Relaxed structures: Th3Si2

Films of Th3Si2 with (101) faces were cut to different thicknesses. Each has the bulk's composition, and bare surfaces. The in-plane lattice was held at the bulk's, and all atoms relaxed.

The (101) surface of Th3Si2 (P4/mbm), 3.6 Å film, relaxed in r2SCAN:
10
Lattice="7.855 0 0 0 8.8927 0 0 0 16.1313" pbc="T T F"
Th 5.35 6.551 6.598
Si 0.916 2.698 7.006
Th 3.917 3.585 7.185
Si 6.888 4.15 7.788
Th 2.567 0.446 8.016
Th 6.495 1.076 8.116
Si 2.96 6.264 8.343
Th 7.844 6.829 8.946
Si 4.843 7.716 9.125
Th 1.423 3.863 9.533

The (101) surface of Th3Si2 (P4/mbm), 3.6 Å film, relaxed in PBEsol:
10
Lattice="7.7545 0 0 0 8.7761 0 0 0 16.1313" pbc="T T F"
Th 5.273 6.51 6.635
Si 0.92 2.65 6.965
Th 3.863 3.532 7.182
Si 6.79 4.121 7.779
Th 2.54 0.406 7.979
Th 6.417 1.096 8.153
Si 2.913 6.157 8.352
Th 7.741 6.746 8.949
Si 4.797 7.627 9.166
Th 1.396 3.768 9.497

The (101) surface of Th3Si2 (P4/mbm), 5.4 Å film, relaxed in r2SCAN:
15
Lattice="7.855 0 0 0 8.8927 0 0 0 17.9468" pbc="T T F"
Th 5.396 6.581 6.757
Si 0.964 2.788 7.08
Th 3.843 3.541 7.245
Si 6.932 4.215 7.629
Th 2.448 0.285 7.827
Th 6.517 1.172 8.118
Si 3.065 6.19 8.527
Th 0 6.943 8.973
Si 4.79 7.696 9.419
Th 1.338 3.821 9.829
Th 5.407 4.708 10.12
Si 0.923 0.778 10.318
Th 4.012 1.452 10.701
Si 6.891 2.205 10.867
Th 2.459 7.305 11.19

The (101) surface of Th3Si2 (P4/mbm), 5.4 Å film, relaxed in PBEsol:
15
Lattice="7.7545 0 0 0 8.7761 0 0 0 17.9468" pbc="T T F"
Th 5.323 6.474 6.796
Si 0.95 2.722 7.121
Th 3.82 3.443 7.37
Si 6.854 4.156 7.694
Th 2.432 0.255 7.803
Th 6.414 1.142 8.123
Si 3.005 6.103 8.526
Th 0 6.852 8.973
Si 4.75 7.601 9.421
Th 1.34 3.785 9.824
Th 5.323 4.673 10.144
Si 0.9 0.772 10.253
Th 3.934 1.484 10.577
Si 6.805 2.205 10.826
Th 2.432 7.23 11.151

The (101) surface of Th3Si2 (P4/mbm), 7.3 Å film, relaxed in r2SCAN:
20
Lattice="7.855 0 0 0 8.8927 0 0 0 19.7623" pbc="T T F"
Th 5.396 6.601 6.75
Si 0.923 2.711 6.945
Th 3.816 3.564 7.219
Si 6.951 4.187 7.508
Th 2.433 0.28 7.803
Th 6.516 1.209 8.312
Si 3.057 6.239 8.529
Th 0.022 6.894 8.973
Si 4.851 7.763 9.393
Th 1.381 3.777 9.734
Th 5.308 4.688 10.028
Si 0.924 0.702 10.369
Th 3.95 1.57 10.79
Si 6.985 2.226 11.234
Th 2.588 7.256 11.45
Th 6.361 8.185 11.96
Si 3.023 4.277 12.255
Th 7.744 4.901 12.543
Si 4.851 5.754 12.818
Th 1.469 1.863 13.013

The (101) surface of Th3Si2 (P4/mbm), 7.3 Å film, relaxed in PBEsol:
20
Lattice="7.7545 0 0 0 8.7761 0 0 0 19.7623" pbc="T T F"
Th 5.312 6.52 6.795
Si 0.916 2.649 6.97
Th 3.787 3.488 7.292
Si 6.865 4.132 7.549
Th 2.422 0.256 7.819
Th 6.419 1.184 8.333
Si 3.003 6.137 8.551
Th 0.02 6.81 8.993
Si 4.787 7.661 9.414
Th 1.365 3.731 9.725
Th 5.243 4.622 10.037
Si 0.909 0.693 10.349
Th 3.897 1.543 10.77
Si 6.88 2.217 11.211
Th 2.542 7.17 11.429
Th 6.299 8.098 11.943
Si 2.988 4.222 12.213
Th 7.664 4.866 12.47
Si 4.793 5.705 12.793
Th 1.435 1.834 12.968
